Relaxed structures from a DFT study of interstitial P in Cu2O (Pn-3m)

They can include metastable forms and reference structures, such as a clean host or a free molecule. Learned potentials proposed many of the starting structures, and made any amorphous part.

A periodic cell (Cu36O18P, charge -1), relaxed in r2SCAN:
55
Lattice="0 -4.2466 -8.4931 -8.4931 0 4.2466 -4.2466 8.4931 0" pbc="T T T"
O -3 -2.799 -7.287
O -3.204 0.915 -7.311
Cu -6.46 -0.074 -6.261
Cu -2.046 -0.07 -6.26
Cu -4.302 2.001 -6.26
Cu -6.337 4.368 -6.321
Cu -4.186 -1.913 -6.205
O -9.668 3.115 -5.386
O -0.916 -1.207 -5.34
O -5.425 3.115 -5.283
O -5.348 -0.996 -5.109
P -7.728 -3.184 -4.408
Cu -4.28 4.254 -4.356
Cu -2.12 -2.156 -4.298
Cu -8.636 -0.002 -4.271
Cu -8.598 4.223 -4.331
Cu -4.202 0.108 -4.156
Cu -10.706 2.04 -4.213
Cu -6.496 2.07 -4.207
Cu -6.081 -1.858 -3.568
O -7.583 5.371 -3.27
O -3.081 1.219 -3.176
O -7.498 0.956 -3.128
Cu -11.03 4.14 -2.662
Cu -8.442 -2.253 -2.458
Cu -4.343 6.284 -2.325
Cu -8.614 2.119 -2.213
Cu -4.245 2.271 -2.2
Cu -6.521 4.269 -2.23
Cu -2.173 -0.016 -2.146
Cu -4.107 -1.914 -2.039
Cu -6.189 0.228 -2.003
O -6.577 -2.516 -1.863
O -9.741 3.303 -1.367
O -5.576 7.105 -1.243
O -5.371 3.293 -1.15
O -4.999 -0.703 -0.882
Cu -8.65 4.195 -0.16
Cu -8.476 -0.005 -0.063
Cu -10.616 2.248 -0.136
Cu -6.424 2.201 -0.096
Cu -6.566 6.066 -0.106
Cu -1.454 1.523 -0.02
Cu -4.327 4.266 0.025
Cu -10.466 6.638 -0.003
Cu -4.025 0.393 0.161
Cu -4.461 7.671 0.229
O -11.659 5.424 0.81
O -7.511 1.172 0.965
O -7.579 5.093 1.08
Cu -8.682 2.225 2.003
Cu -10.742 4.356 1.996
Cu -6.542 -0.029 2.05
Cu -8.609 6.25 2.089
O -9.782 3.287 3.106

A periodic cell (Cu36O18P, charge +1), relaxed in r2SCAN:
55
Lattice="0 -4.2466 -8.4931 -8.4931 0 4.2466 -4.2466 8.4931 0" pbc="T T T"
O -3.443 1.062 -7.57
Cu -4.31 -1.909 -6.456
Cu -4.534 2.093 -6.506
Cu -2.366 0.206 -6.357
Cu -6.536 4.348 -6.385
O -5.45 -0.906 -5.417
O -5.561 3.15 -5.408
O -1.258 -0.632 -5.172
O -9.504 3.094 -5.136
Cu -4.334 4.181 -4.497
Cu -2.155 -1.945 -4.258
Cu -4.335 0.057 -4.295
Cu -6.483 2.065 -4.252
Cu -8.501 -0.022 -4.204
Cu -10.71 2.073 -4.226
Cu -8.363 4.215 -4.234
Cu -5.838 -2.156 -4.14
Cu -2.043 2.017 -4.069
O -7.38 5.4 -3.233
O -7.405 0.958 -3.118
O -3.228 0.976 -3.137
P -7.664 -3.26 -2.927
O -10.279 5.191 -2.685
Cu -4.23 6.171 -2.38
Cu -2.097 -0.097 -2.157
Cu -4.32 2.047 -2.155
Cu -6.428 4.222 -2.22
Cu -4.109 -2.006 -2.076
Cu -8.658 -1.715 -1.953
Cu -6.329 -0.033 -2.009
Cu -8.391 2.025 -2.005
Cu -11.049 3.46 -1.913
O -5.219 7.244 -1.277
O -5.447 3.092 -1.176
O -5.19 -1.005 -0.946
O -9.473 3.012 -0.931
Cu -6.394 6.363 -0.184
Cu -4.446 4.21 -0.136
Cu -4.171 0.146 0.04
Cu -2.042 2.247 -0.023
Cu -8.522 4.249 0.007
Cu -8.432 0.131 0.112
Cu -6.375 2.095 0.055
Cu -10.539 6.414 0.056
O -11.652 5.146 0.795
O -7.52 5.462 0.94
O -3.167 1.298 1.053
O -7.278 1.022 1.233
Cu -10.587 4.207 1.964
Cu -6.519 4.378 2.023
Cu -8.556 6.388 2.122
Cu -8.432 2.083 2.187
Cu -6.254 -0.051 2.285
O -9.508 3.258 3.105
Cu -8.397 -0.044 3.905

A periodic cell (Cu36O18P, charge -2, atomic moments summing to 0.9 μB), relaxed in r2SCAN:
55
Lattice="0 -4.2466 -8.4931 -8.4931 0 4.2466 -4.2466 8.4931 0" pbc="T T T"
O -2.971 -2.744 -7.289
O -3.194 0.9 -7.288
Cu -2.018 -0.084 -6.256
Cu -6.465 -0.042 -6.262
Cu -6.319 4.404 -6.326
Cu -4.168 -1.871 -6.215
Cu -4.298 2 -6.246
O -9.68 3.13 -5.374
O -0.884 -1.222 -5.336
O -5.446 3.117 -5.285
O -5.327 -0.945 -5.133
P -7.733 -3.226 -4.441
Cu -4.279 4.255 -4.377
Cu -2.106 -2.153 -4.295
Cu -8.639 -0.028 -4.268
Cu -8.608 4.24 -4.333
Cu -10.738 2.053 -4.217
Cu -6.511 2.072 -4.206
Cu -4.193 0.124 -4.134
Cu -6.09 -1.867 -3.629
O -7.591 5.387 -3.279
O -7.485 0.928 -3.137
O -3.06 1.213 -3.147
Cu -11.047 4.112 -2.647
Cu -8.384 -2.286 -2.434
Cu -4.348 6.253 -2.319
Cu -8.599 2.087 -2.219
Cu -4.236 2.276 -2.195
Cu -6.537 4.275 -2.245
Cu -2.171 -0.069 -2.144
Cu -4.16 -1.921 -2.038
Cu -6.178 0.206 -2.005
O -6.465 -2.545 -1.867
O -9.734 3.265 -1.375
O -5.364 3.322 -1.169
O -5.605 7.035 -1.241
O -4.977 -0.665 -0.854
Cu -8.673 4.184 -0.163
Cu -8.44 -0.008 -0.073
Cu -10.613 2.237 -0.125
Cu -6.423 2.225 -0.128
Cu -6.622 6.04 -0.099
Cu -1.42 1.51 -0.021
Cu -4.325 4.279 0.03
Cu -10.467 6.665 0.009
Cu -4 0.445 0.168
Cu -4.513 7.662 0.254
O -11.662 5.424 0.799
O -7.509 1.209 0.937
O -7.63 5.086 1.099
Cu -8.707 2.228 2.001
Cu -10.764 4.372 2.012
Cu -6.559 -0.007 2.054
Cu -8.651 6.254 2.102
O -9.812 3.292 3.114

A periodic cell (Cu36O18P, atomic moments summing to 0.9 μB), relaxed in r2SCAN:
55
Lattice="0 -4.2466 -8.4931 -8.4931 0 4.2466 -4.2466 8.4931 0" pbc="T T T"
O -3.512 0.994 -7.681
Cu -4.629 2.043 -6.604
Cu -4.343 -1.916 -6.483
Cu -2.391 0.231 -6.438
Cu -6.482 4.313 -6.302
O -5.46 -0.808 -5.527
O -5.477 3.125 -5.35
O -1.218 -0.626 -5.319
O -9.498 3.133 -5.055
Cu -4.161 4.271 -4.645
Cu -4.33 0.139 -4.394
Cu -2.111 -1.872 -4.299
Cu -8.551 -0.034 -4.258
Cu -10.715 2.01 -4.277
Cu -6.499 2.084 -4.254
Cu -5.847 -2.016 -4.214
Cu -8.348 4.27 -4.158
O -7.464 0.953 -3.173
O -3.241 0.98 -3.163
O -7.316 5.501 -3.229
O -10.107 5.309 -2.791
P -11.702 5.022 -2.659
Cu -4.222 6.248 -2.333
Cu -4.366 2.016 -2.184
Cu -6.423 4.266 -2.241
Cu -2.122 -0.063 -2.147
Cu -6.383 -0.036 -2.058
Cu -4.099 -1.961 -2.048
Cu -8.411 2.017 -2.024
Cu -8.589 -1.873 -1.881
Cu -11.003 3.063 -1.934
O -5.551 3.02 -1.231
O -5.191 7.352 -1.246
O -5.229 -0.949 -0.958
O -9.408 3.006 -0.873
Cu -4.492 4.122 -0.236
Cu -6.392 6.462 -0.185
Cu -2.09 2.162 0.013
Cu -8.514 4.317 -0.008
Cu -8.466 0.097 0.092
Cu -4.216 0.149 0.088
Cu -6.421 2.042 0.058
Cu -10.546 6.477 0.087
Cu -10.461 2.006 0.257
O -11.628 5.21 0.875
O -7.573 5.58 0.909
O -3.174 1.225 1.142
O -7.322 0.975 1.253
Cu -6.583 4.442 1.948
Cu -10.618 4.196 2.014
Cu -8.477 2.011 2.227
Cu -8.567 6.461 2.165
Cu -6.27 -0.03 2.357
O -9.573 3.176 3.129
Cu -12.617 8.366 4.15

A periodic cell (Cu36O18P, charge -3), relaxed in r2SCAN:
55
Lattice="0 -4.2466 -8.4931 -8.4931 0 4.2466 -4.2466 8.4931 0" pbc="T T T"
Cu -0.083 -4.228 -8.423
O -3.036 0.703 -7.789
O -2.946 -3.14 -7.063
Cu -4.123 1.695 -6.706
Cu -2.137 -0.125 -6.384
Cu -6.188 3.889 -6.392
Cu -4.236 -2.133 -6.128
O -5.089 2.622 -5.51
O -5.57 -1.076 -5.353
O -9.416 3.198 -5.249
O -1.242 -1.004 -5.039
Cu -6.357 1.809 -4.419
Cu -10.495 1.966 -4.417
Cu -4.18 3.933 -4.377
Cu -7.83 4.03 -4.433
Cu -8.585 -0.069 -4.295
Cu -6.611 -2.117 -4.167
Cu -2.257 2.131 -4.167
O -6.014 4.688 -4.09
Cu -2.616 -1.957 -3.933
Cu -4.474 -0.34 -3.858
O -7.591 1.073 -3.227
O -3.3 1.079 -3.076
O -7.695 -3.14 -3.002
P -8.772 5.56 -2.992
Cu -4.446 2.247 -2.219
Cu -6.719 4.69 -2.198
Cu -4.167 6.34 -2.236
Cu -2.012 0.129 -2.087
Cu -8.641 2.097 -2.073
Cu -6.48 0.261 -1.993
Cu -10.798 4.219 -2.018
Cu -8.675 -2.038 -1.901
Cu -3.878 -1.367 -1.657
O -5.669 3.281 -1.277
O -5.184 7.407 -1.116
O -9.652 3.157 -0.958
Cu -8.627 4.927 -0.755
O -5.436 -0.52 -0.698
Cu -4.404 4.159 -0.271
Cu -6.328 6.312 -0.058
Cu -6.479 2.203 -0.01
Cu -8.555 0.076 0.123
Cu -2.075 2.097 0.141
Cu -10.612 6.57 0.081
Cu -4.182 0.324 0.324
O -11.683 5.279 0.849
O -7.579 5.263 0.914
O -7.381 1.078 1.165
Cu -6.6 4.139 1.978
Cu -10.759 4.194 2.017
Cu -8.475 6.341 2.1
Cu -6.269 0.012 2.205
Cu -8.522 2.054 2.239
O -9.708 3.146 3.133

A periodic cell (Cu36O18P, charge +1), relaxed in HSE06:
55
Lattice="0 -4.2466 -8.4931 -8.4931 0 4.2466 -4.2466 8.4931 0" pbc="T T T"
O -3.38 1.104 -7.542
Cu -4.457 2.131 -6.485
Cu -4.252 -1.949 -6.45
Cu -2.312 0.203 -6.357
Cu -6.457 4.323 -6.4
O -5.351 -0.883 -5.436
O -5.486 3.153 -5.385
O -9.504 3.098 -5.199
O -1.288 -0.656 -5.109
Cu -4.307 4.159 -4.423
Cu -4.304 0.105 -4.281
Cu -10.686 2.093 -4.254
Cu -5.815 -2.112 -4.175
Cu -2.22 -1.96 -4.227
Cu -8.469 -0.039 -4.226
Cu -6.438 2.068 -4.249
Cu -8.391 4.184 -4.239
Cu -2.079 2.026 -4.094
O -7.425 5.353 -3.223
O -7.387 0.953 -3.146
O -3.253 1.042 -3.103
P -7.739 -3.157 -3.043
O -10.412 5.212 -2.776
Cu -4.228 6.192 -2.361
Cu -2.149 -0.069 -2.153
Cu -6.429 4.23 -2.193
Cu -4.113 -2.038 -2.06
Cu -8.42 1.998 -2.06
Cu -4.324 2.111 -2.107
Cu -6.318 -0.033 -2.037
Cu -8.721 -1.743 -1.897
Cu -11 3.56 -1.923
O -5.305 7.219 -1.309
O -5.434 3.148 -1.118
O -5.212 -1.025 -0.972
O -9.472 2.98 -0.949
Cu -4.368 4.241 -0.119
Cu -6.405 6.34 -0.148
Cu -4.196 0.103 0.046
Cu -2.09 2.227 -0.035
Cu -8.504 4.214 -0.02
Cu -10.572 6.363 -0.033
Cu -6.368 2.1 0.058
Cu -8.471 0.129 0.16
O -11.648 5.157 0.831
O -7.513 5.403 0.952
O -3.155 1.227 1.051
O -7.296 1.046 1.233
Cu -10.604 4.213 2.012
Cu -6.47 4.349 2.011
Cu -8.522 6.372 2.113
Cu -6.261 -0.045 2.247
Cu -8.406 2.126 2.212
O -9.526 3.246 3.134
Cu -8.501 -0.123 3.915

A periodic cell (Cu36O18P, net moment 1 μB), relaxed in HSE06:
55
Lattice="0 -4.2466 -8.4931 -8.4931 0 4.2466 -4.2466 8.4931 0" pbc="T T T"
O -3.391 1.015 -7.63
Cu -4.224 -1.951 -6.478
Cu -4.495 2.044 -6.541
Cu -2.314 0.209 -6.391
Cu -6.435 4.252 -6.348
O -5.273 -0.763 -5.559
O -5.447 3.098 -5.346
O -9.5 3.099 -5.166
O -1.305 -0.594 -5.101
Cu -4.188 4.192 -4.545
Cu -5.864 -1.952 -4.322
Cu -4.271 0.176 -4.32
Cu -10.686 2.035 -4.297
Cu -2.23 -1.902 -4.211
Cu -8.504 -0.071 -4.233
Cu -6.445 2.045 -4.246
Cu -8.412 4.215 -4.21
O -7.405 0.918 -3.177
O -7.416 5.394 -3.224
O -3.233 1.081 -3.098
O -10.369 5.41 -2.914
P -11.956 5.17 -2.77
Cu -4.212 6.228 -2.346
Cu -6.451 4.245 -2.21
Cu -4.151 -2.028 -2.064
Cu -6.334 -0.046 -2.057
Cu -2.144 -0.03 -2.131
Cu -8.397 1.975 -2.075
Cu -4.351 2.11 -2.122
Cu -10.932 3.369 -2.025
Cu -8.753 -1.787 -1.789
O -5.264 7.284 -1.303
O -5.512 3.105 -1.151
O -5.226 -0.995 -0.962
O -9.416 2.972 -0.957
Cu -4.401 4.172 -0.182
Cu -6.4 6.378 -0.189
Cu -4.304 8.27 -0.07
Cu -2.084 2.158 0.012
Cu -8.51 4.25 -0.045
Cu -10.56 6.4 0.01
Cu -4.204 0.088 0.077
Cu -6.402 2.084 0.075
Cu -8.476 0.145 0.186
Cu -10.538 2.06 0.166
O -11.63 5.185 0.864
O -7.545 5.465 0.909
O -3.139 1.151 1.104
O -7.304 1.045 1.276
Cu -6.485 4.399 1.939
Cu -10.612 4.206 2.026
Cu -8.535 6.397 2.115
Cu -8.434 2.103 2.247
Cu -6.265 -0.026 2.306
O -9.575 3.206 3.153

A periodic cell (Cu36O18P, charge -1), relaxed in HSE06:
55
Lattice="0 -4.2466 -8.4931 -8.4931 0 4.2466 -4.2466 8.4931 0" pbc="T T T"
O -3.203 0.945 -7.372
O -3.045 -2.872 -7.245
Cu -6.473 -0.058 -6.282
Cu -2.08 -0.086 -6.331
Cu -4.295 1.99 -6.293
Cu -6.371 4.32 -6.286
Cu -4.236 -1.938 -6.224
O -9.652 3.15 -5.38
O -0.99 -1.169 -5.318
O -5.383 3.104 -5.29
O -5.326 -0.938 -5.141
Cu -4.257 4.264 -4.377
P -7.767 -3.132 -4.324
Cu -2.154 -2.15 -4.274
Cu -8.613 0.007 -4.287
Cu -10.68 2.042 -4.264
Cu -8.598 4.234 -4.313
Cu -4.175 0.123 -4.16
Cu -6.461 2.069 -4.214
Cu -6.07 -1.822 -3.644
O -3.056 1.198 -3.155
O -7.567 5.341 -3.24
O -7.479 0.967 -3.147
Cu -10.992 4.152 -2.652
Cu -8.464 -2.194 -2.392
Cu -4.339 6.267 -2.308
Cu -8.596 2.108 -2.223
Cu -6.484 4.255 -2.215
Cu -2.146 -0.049 -2.148
Cu -4.202 2.234 -2.15
O -6.569 -2.479 -1.965
Cu -4.131 -1.959 -2.025
Cu -6.231 0.199 -1.983
O -9.737 3.262 -1.362
O -5.586 7.067 -1.229
O -5.357 3.255 -1.141
O -5.016 -0.723 -0.892
Cu -8.678 4.197 -0.159
Cu -8.503 0.003 -0.057
Cu -10.62 2.218 -0.135
Cu -6.426 2.2 -0.07
Cu -6.593 6.092 -0.059
Cu -1.509 1.635 0.039
Cu -4.283 4.226 -0.008
Cu -10.47 6.618 -0.023
Cu -4.051 0.33 0.19
Cu -4.477 7.695 0.188
O -11.659 5.427 0.811
O -7.514 1.156 0.973
O -7.616 5.1 1.084
Cu -8.646 2.223 2.008
Cu -10.726 4.357 1.975
Cu -6.506 0.021 2.073
Cu -8.597 6.296 2.09
O -9.742 3.3 3.072

A periodic cell (Cu36O18P, charge -2, net moment 1 μB), relaxed in HSE06:
55
Lattice="0 -4.2466 -8.4931 -8.4931 0 4.2466 -4.2466 8.4931 0" pbc="T T T"
O -3.177 0.913 -7.354
O -3.025 -2.837 -7.212
Cu -2.041 -0.112 -6.324
Cu -4.275 1.976 -6.288
Cu -6.343 4.334 -6.285
Cu -4.237 -1.909 -6.219
O -9.654 3.153 -5.386
O -0.949 -1.184 -5.298
O -5.372 3.098 -5.289
O -5.328 -0.892 -5.162
P -7.787 -3.181 -4.36
Cu -4.243 4.271 -4.388
Cu -2.14 -2.149 -4.27
Cu -8.609 -0.017 -4.277
Cu -10.701 2.054 -4.264
Cu -8.609 4.243 -4.323
Cu -4.176 0.132 -4.153
Cu -6.456 2.069 -4.218
Cu -6.092 -1.846 -3.691
O -7.58 5.353 -3.256
O -7.467 0.96 -3.156
O -3.053 1.189 -3.136
Cu -11.017 4.142 -2.656
Cu -8.386 -2.207 -2.361
Cu -4.343 6.25 -2.299
Cu -8.6 2.09 -2.238
Cu -4.198 2.241 -2.15
Cu -6.495 4.265 -2.241
Cu -2.166 -0.08 -2.132
Cu -4.198 -1.97 -2.026
Cu -6.23 0.178 -1.989
O -6.432 -2.508 -1.938
O -9.756 3.223 -1.377
O -5.348 3.29 -1.166
O -5.631 7.001 -1.246
O -4.994 -0.665 -0.868
Cu -8.716 4.177 -0.174
Cu -8.476 0.015 -0.056
Cu -10.616 2.192 -0.127
Cu -6.419 2.232 -0.102
Cu -6.637 6.059 -0.065
Cu -4.268 4.233 -0.01
Cu -10.462 6.658 0
Cu -1.479 1.628 0.061
Cu -4.036 0.383 0.214
Cu -4.539 7.674 0.199
O -11.657 5.438 0.813
O -7.509 1.206 0.941
O -7.662 5.08 1.077
Cu -8.668 2.242 2.012
Cu -10.741 4.371 1.985
Cu -6.522 0.063 2.092
Cu -8.615 6.292 2.087
Cu -6.493 4.202 2.197
O -9.776 3.319 3.092

A periodic cell (Cu36O18P, charge -3), relaxed in HSE06:
55
Lattice="0 -4.2466 -8.4931 -8.4931 0 4.2466 -4.2466 8.4931 0" pbc="T T T"
O -2.914 0.685 -7.681
O -2.95 -3.058 -7.098
Cu -4.01 1.695 -6.644
Cu -6.163 4.014 -6.352
Cu -2.038 -0.16 -6.283
Cu -4.227 -2.053 -6.167
O -5.048 2.668 -5.578
O -9.571 3.211 -5.359
O -5.523 -1.027 -5.329
O -1.153 -1.119 -4.997
Cu -7.995 3.987 -4.534
Cu -6.274 1.904 -4.42
Cu -10.519 2.006 -4.367
Cu -4.198 3.988 -4.42
Cu -8.518 -0.011 -4.287
Cu -6.518 -2.137 -4.171
Cu -2.237 2.063 -4.192
O -6.142 4.587 -4.212
Cu -2.565 -2.029 -3.899
Cu -4.37 -0.272 -3.939
O -7.499 1.12 -3.256
O -7.685 -3.175 -3.111
O -3.257 1.071 -3.037
P -8.672 5.508 -2.926
Cu -6.772 4.374 -2.274
Cu -8.584 2.161 -2.152
Cu -4.369 2.228 -2.155
Cu -4.221 6.268 -2.236
Cu -10.802 4.173 -2.116
Cu -2.093 -0.002 -2.05
Cu -6.497 0.297 -1.963
Cu -8.64 -2.162 -1.905
Cu -4.231 -1.327 -1.596
O -5.521 3.314 -1.212
O -5.245 7.308 -1.106
O -9.704 3.094 -1.031
Cu -8.606 4.822 -0.712
O -5.576 -0.405 -0.541
Cu -4.264 4.135 -0.166
Cu -6.424 6.305 -0.053
Cu -6.487 2.288 -0.021
Cu -4.342 8.434 0.025
Cu -8.56 0.059 0.133
Cu -2.073 2.157 0.112
Cu -10.674 6.571 0.104
Cu -4.218 0.385 0.371
O -11.683 5.238 0.873
O -7.601 5.261 0.959
O -7.458 1.178 1.106
Cu -10.675 4.227 2.014
Cu -6.547 4.212 2.019
Cu -8.556 6.359 2.063
Cu -6.402 0.093 2.171
Cu -8.562 2.142 2.179
O -9.653 3.215 3.166

A periodic cell (Cu36O18P, net moment 1 μB), relaxed in DD-RSH-CAM:
55
Lattice="0 -4.2466 -8.4931 -8.4931 0 4.2466 -4.2466 8.4931 0" pbc="T T T"
O -3.284 1.071 -7.552
Cu -4.194 -1.962 -6.52
Cu -4.439 2.128 -6.535
Cu -2.27 0.188 -6.329
Cu -6.456 4.246 -6.336
O -5.181 -0.715 -5.631
O -5.43 3.155 -5.305
O -9.561 3.147 -5.249
O -1.346 -0.695 -5.036
Cu -4.149 4.241 -4.561
Cu -5.894 -1.86 -4.426
Cu -4.252 0.215 -4.347
Cu -10.645 2.085 -4.276
Cu -2.272 -2.002 -4.166
Cu -8.502 -0.082 -4.245
Cu -6.441 2.077 -4.244
Cu -8.487 4.189 -4.216
Cu -2.026 2.02 -4.034
O -7.391 0.909 -3.217
O -7.461 5.293 -3.19
O -6.214 -2.994 -3.059
O -3.28 1.111 -3.08
P -11.971 5.073 -2.761
Cu -4.225 6.225 -2.337
Cu -2.215 -0.044 -2.154
Cu -6.42 4.224 -2.178
Cu -6.336 -0.07 -2.105
Cu -8.361 1.926 -2.071
Cu -4.341 2.158 -2.087
Cu -8.476 6.365 -2.073
Cu -10.765 3.491 -1.869
Cu -8.833 -1.878 -1.787
O -5.343 7.256 -1.355
O -5.42 3.191 -1.082
O -5.248 -1.021 -1.004
O -9.311 2.871 -0.862
Cu -6.428 6.37 -0.189
Cu -4.297 4.247 -0.113
Cu -4.421 8.292 -0.131
Cu -4.242 0.056 0.043
Cu -2.096 2.117 0.005
Cu -8.454 4.206 0.007
Cu -10.559 6.389 -0.004
Cu -6.37 2.124 0.057
Cu -8.504 0.108 0.175
O -11.621 5.187 0.891
O -7.548 5.474 0.939
O -3.167 1.093 1.072
O -7.344 1.086 1.199
Cu -6.427 4.456 1.935
Cu -10.603 4.211 2.066
Cu -8.552 6.418 2.105
Cu -6.323 0.008 2.224
Cu -8.442 2.106 2.235
O -9.573 3.181 3.172

A periodic cell (Cu36O18P, charge -1), relaxed in DD-RSH-CAM:
55
Lattice="0 -4.2466 -8.4931 -8.4931 0 4.2466 -4.2466 8.4931 0" pbc="T T T"
O -3.247 1.151 -7.615
Cu -4.121 -1.954 -6.654
Cu -4.316 2.241 -6.535
Cu -2.255 0.179 -6.444
Cu -6.386 4.236 -6.378
O -5.033 -0.56 -5.886
O -5.41 3.137 -5.318
O -1.362 -0.78 -5.183
O -9.476 3.244 -5.24
Cu -5.866 -1.673 -4.723
Cu -4.245 0.301 -4.454
Cu -8.476 -0.081 -4.276
Cu -6.449 2.092 -4.275
Cu -10.595 2.194 -4.293
Cu -4.32 4.194 -4.273
Cu -2.293 -1.995 -4.199
Cu -8.464 4.3 -4.169
Cu -2.138 1.973 -3.996
O -6.159 -2.772 -3.368
O -7.427 0.969 -3.239
O -7.457 5.378 -3.111
O -3.412 1.096 -3.045
P -11.792 5.091 -2.882
Cu -4.29 6.253 -2.258
Cu -2.316 -0.043 -2.159
Cu -6.437 -0.066 -2.113
Cu -8.425 1.93 -2.066
Cu -6.46 4.259 -2.103
Cu -4.345 -2.106 -2.048
Cu -4.434 2.168 -2.022
Cu -8.8 -1.97 -1.897
Cu -10.691 3.711 -1.66
O -5.418 7.32 -1.335
O -5.417 -1.049 -0.98
O -5.483 3.212 -0.988
O -9.36 2.778 -0.77
Cu -6.507 6.421 -0.192
Cu -4.389 8.352 -0.192
Cu -4.305 4.307 -0.119
Cu -4.321 -0.001 0.024
Cu -2.054 2.061 -0.013
Cu -8.524 4.163 0.036
Cu -10.704 6.31 -0.003
Cu -8.567 0.014 0.097
Cu -6.438 2.079 0.078
O -7.642 5.49 0.891
O -3.156 1.006 0.998
O -11.678 5.172 1.053
O -7.412 0.974 1.152
Cu -6.416 4.543 1.818
Cu -10.616 4.173 2.13
Cu -8.557 6.457 2.103
Cu -6.318 0.003 2.212
Cu -8.439 2.042 2.209
O -9.529 3.142 3.161

A periodic cell (Cu36O18P, charge -2, net moment 1 μB), relaxed in DD-RSH-CAM:
55
Lattice="0 -4.2466 -8.4931 -8.4931 0 4.2466 -4.2466 8.4931 0" pbc="T T T"
O -3.173 0.925 -7.389
O -3.009 -2.878 -7.167
Cu -2.052 -0.114 -6.363
Cu -6.489 -0.036 -6.286
Cu -4.242 1.975 -6.296
Cu -6.308 4.314 -6.251
Cu -4.207 -1.891 -6.211
O -9.682 3.192 -5.426
O -0.977 -1.158 -5.297
O -5.288 3.117 -5.275
O -5.278 -0.836 -5.178
Cu -4.152 4.319 -4.413
P -7.775 -3.275 -4.341
Cu -2.154 -2.143 -4.27
Cu -8.601 -0.015 -4.3
Cu -10.73 2.105 -4.282
Cu -8.649 4.276 -4.335
Cu -6.405 2.096 -4.244
Cu -4.152 0.161 -4.148
Cu -6.154 -1.855 -3.738
O -7.585 5.339 -3.272
O -7.454 0.991 -3.225
O -3.033 1.177 -3.101
Cu -10.964 4.139 -2.58
Cu -8.362 -2.181 -2.334
Cu -8.579 2.074 -2.265
Cu -6.486 4.263 -2.264
Cu -4.373 6.227 -2.295
Cu -2.204 -0.142 -2.123
Cu -6.229 0.203 -2.07
Cu -4.165 2.249 -2.13
Cu -4.299 -2.028 -2.037
O -10.643 5.979 -1.752
O -9.722 3.153 -1.345
O -5.731 6.888 -1.276
O -5.34 3.294 -1.182
O -5.02 -0.584 -0.88
Cu -8.508 0.033 -0.062
Cu -10.592 2.147 -0.098
Cu -6.392 2.232 -0.107
Cu -8.718 4.126 -0.142
Cu -6.71 6.005 -0.055
Cu -4.25 4.225 -0.032
Cu -10.506 6.763 -0.04
Cu -1.48 1.653 0.054
Cu -4.04 0.4 0.237
Cu -4.665 7.652 0.186
O -11.609 5.504 0.837
O -7.487 1.183 0.921
O -7.708 5.053 1.116
Cu -6.545 0.028 2.036
Cu -10.717 4.402 1.993
Cu -8.639 2.211 2.061
Cu -8.63 6.308 2.092
O -9.784 3.33 3.093

A periodic cell (Cu36O18P, charge -3), relaxed in DD-RSH-CAM:
55
Lattice="0 -4.2466 -8.4931 -8.4931 0 4.2466 -4.2466 8.4931 0" pbc="T T T"
O -2.837 0.657 -7.667
O -2.931 -3.104 -7.163
Cu -3.934 1.652 -6.645
Cu -6.116 4.018 -6.362
Cu -1.941 -0.201 -6.303
Cu -4.167 -2.068 -6.22
O -4.984 2.648 -5.648
O -5.44 -1.015 -5.396
O -9.677 3.245 -5.411
O -1.007 -1.18 -5.073
Cu -8.114 3.999 -4.571
Cu -10.542 2.033 -4.36
Cu -6.229 2.007 -4.399
Cu -4.21 3.99 -4.435
Cu -8.499 0.059 -4.275
Cu -6.412 -2.12 -4.222
Cu -2.233 2.039 -4.191
O -6.224 4.336 -4.209
Cu -2.368 -2.11 -4.021
Cu -4.296 -0.248 -4.045
O -7.504 1.215 -3.265
O -7.588 -3.188 -3.216
O -3.232 1.015 -3.048
P -8.419 5.615 -2.901
Cu -8.619 2.208 -2.166
Cu -10.738 4.188 -2.179
Cu -6.604 4.414 -2.203
Cu -4.322 6.214 -2.188
Cu -4.327 2.146 -2.126
Cu -8.522 -2.204 -1.996
Cu -2.173 -0.107 -2.02
Cu -6.625 0.399 -1.895
Cu -4.766 -1.363 -1.589
O -5.433 3.24 -1.155
O -9.737 3.106 -1.03
O -5.297 7.276 -1.045
Cu -8.559 4.754 -0.687
O -5.764 -0.319 -0.419
Cu -4.182 4.075 -0.125
Cu -6.512 2.324 0.02
Cu -6.456 6.3 0.028
Cu -4.322 8.408 0.006
Cu -8.58 0.072 0.141
Cu -2.052 2.142 0.08
Cu -10.817 6.611 0.21
Cu -4.266 0.36 0.379
O -11.751 5.213 0.933
O -7.641 5.271 1.023
O -7.551 1.252 1.114
Cu -10.667 4.248 2.028
Cu -6.512 4.264 2.044
Cu -8.636 6.382 2.056
Cu -6.504 0.169 2.178
Cu -8.602 2.242 2.173
O -9.644 3.279 3.205
